Relaxed structures: Ti3GaN2

In Ti3GaN2, one Ti atom in 24 (3-fold site) was replaced by Mn or Zr. All runs used one cell of 48 atoms, in which the atoms and the lattice relaxed.

Mn substituting for Ti (3-fold site) in Ti3GaN2 (P63/mmc), 1 in 24, spin-polarized, relaxed in r2SCAN:
{"group": "P3m1", "cell": {"a": 5.996, "c": 18.102}, "sites": [["Ga", "1b", "1/3", "2/3", 0.2494], ["Ga", "1b", "1/3", "2/3", 0.7501], ["Ga", "3d", 0.3314, 0.1657, 0.2498], ["Ga", "3d", 0.3329, 0.1664, 0.7501], ["Mn", "1a", 0, 0, 0.135], ["N", "1a", 0, 0, 0.5686], ["N", "1a", 0, 0, 0.9311], ["N", "1c", "2/3", "1/3", 0.0689], ["N", "1c", "2/3", "1/3", 0.4314], ["N", "3d", 0.1669, 0.3338, 0.4311], ["N", "3d", 0.1683, 0.3366, 0.0686], ["N", "3d", 0.5, 0.0001, 0.5685], ["N", "3d", 0.5003, 0.0007, 0.9318], ["Ti", "1a", 0, 0, 0.3702], ["Ti", "1b", "1/3", "2/3", 0.4993], ["Ti", "1b", "1/3", "2/3", 0.9956], ["Ti", "1c", "2/3", "1/3", 0.631], ["Ti", "1c", "2/3", "1/3", 0.8694], ["Ti", "3d", 0.0014, 0.5007, 0.1299], ["Ti", "3d", 0.1667, 0.3335, 0.6308], ["Ti", "3d", 0.1668, 0.3336, 0.8697], ["Ti", "3d", 0.3336, 0.1668, 0.0011], ["Ti", "3d", 0.3337, 0.1669, 0.5002], ["Ti", "3d", 0.5001, 0.0002, 0.3685]]}

Mn substituting for Ti (3-fold site) in Ti3GaN2 (P63/mmc), 1 in 24, spin-polarized, relaxed in PBEsol:
{"group": "P3m1", "cell": {"a": 5.928, "c": 18.017}, "sites": [["Ga", "1b", "1/3", "2/3", 0.2499], ["Ga", "1b", "1/3", "2/3", 0.7501], ["Ga", "3d", 0.3228, 0.1614, 0.2484], ["Ga", "3d", 0.3335, 0.1668, 0.7501], ["Mn", "1a", 0, 0, 0.1329], ["N", "1a", 0, 0, 0.5682], ["N", "1a", 0, 0, 0.9324], ["N", "1c", "2/3", "1/3", 0.069], ["N", "1c", "2/3", "1/3", 0.4303], ["N", "3d", 0, 0.5, 0.5682], ["N", "3d", 0.1658, 0.3315, 0.0703], ["N", "3d", 0.1672, 0.3345, 0.4306], ["N", "3d", 0.5002, 0.0003, 0.9329], ["Ti", "1a", 0, 0, 0.3706], ["Ti", "1b", "1/3", "2/3", 0.4987], ["Ti", "1b", "1/3", "2/3", 0.9968], ["Ti", "1c", "2/3", "1/3", 0.6303], ["Ti", "1c", "2/3", "1/3", 0.87], ["Ti", "3d", 0.0006, 0.5003, 0.1309], ["Ti", "3d", 0.1667, 0.3333, 0.8701], ["Ti", "3d", 0.1667, 0.3334, 0.6301], ["Ti", "3d", 0.3316, 0.1658, 0.0017], ["Ti", "3d", 0.3342, 0.1671, 0.4996], ["Ti", "3d", 0.5001, 0.0003, 0.3675]]}

Zr substituting for Ti (3-fold site) in Ti3GaN2 (P63/mmc), 1 in 24, relaxed in r2SCAN:
{"group": "P3m1", "cell": {"a": 6.02, "c": 18.174}, "sites": [["Ga", "1b", "1/3", "2/3", 0.2504], ["Ga", "1b", "1/3", "2/3", 0.7494], ["Ga", "3d", 0.3335, 0.1667, 0.7493], ["Ga", "3d", 0.3512, 0.1756, 0.2534], ["N", "1a", 0, 0, 0.5693], ["N", "1a", 0, 0, 0.9302], ["N", "1c", "2/3", "1/3", 0.0675], ["N", "1c", "2/3", "1/3", 0.4329], ["N", "3d", 0, 0.5, 0.5693], ["N", "3d", 0.1658, 0.3317, 0.4324], ["N", "3d", 0.1703, 0.3406, 0.0653], ["N", "3d", 0.5003, 0.0006, 0.9298], ["Ti", "1a", 0, 0, 0.3688], ["Ti", "1b", "1/3", "2/3", 0.5015], ["Ti", "1b", "1/3", "2/3", 0.9984], ["Ti", "1c", "2/3", "1/3", 0.6306], ["Ti", "1c", "2/3", "1/3", 0.8678], ["Ti", "3d", 0.0009, 0.5004, 0.3721], ["Ti", "3d", 0.1666, 0.3331, 0.8679], ["Ti", "3d", 0.1667, 0.3334, 0.6307], ["Ti", "3d", 0.3324, 0.1662, 0.5008], ["Ti", "3d", 0.3342, 0.1671, 0.9981], ["Ti", "3d", 0.5002, 0.0005, 0.1297], ["Zr", "1a", 0, 0, 0.1366]]}

Zr substituting for Ti (3-fold site) in Ti3GaN2 (P63/mmc), 1 in 24, relaxed in PBEsol:
{"group": "P3m1", "cell": {"a": 5.989, "c": 18.034}, "sites": [["Ga", "1b", "1/3", "2/3", 0.2504], ["Ga", "1b", "1/3", "2/3", 0.7494], ["Ga", "3d", 0.3334, 0.1667, 0.7494], ["Ga", "3d", 0.3499, 0.175, 0.2534], ["N", "1a", 0, 0, 0.5694], ["N", "1a", 0, 0, 0.93], ["N", "1c", "2/3", "1/3", 0.0677], ["N", "1c", "2/3", "1/3", 0.4327], ["N", "3d", 0.1658, 0.3317, 0.4323], ["N", "3d", 0.1703, 0.3406, 0.0656], ["N", "3d", 0.5, 0, 0.5695], ["N", "3d", 0.5003, 0.0006, 0.9295], ["Ti", "1a", 0, 0, 0.3697], ["Ti", "1b", "1/3", "2/3", 0.5013], ["Ti", "1b", "1/3", "2/3", 0.9982], ["Ti", "1c", "2/3", "1/3", 0.63], ["Ti", "1c", "2/3", "1/3", 0.8685], ["Ti", "3d", 0.0007, 0.5004, 0.3727], ["Ti", "3d", 0.1665, 0.3331, 0.8686], ["Ti", "3d", 0.1667, 0.3334, 0.63], ["Ti", "3d", 0.3324, 0.1662, 0.5009], ["Ti", "3d", 0.3342, 0.1671, 0.9982], ["Ti", "3d", 0.5001, 0.0002, 0.129], ["Zr", "1a", 0, 0, 0.1358]]}
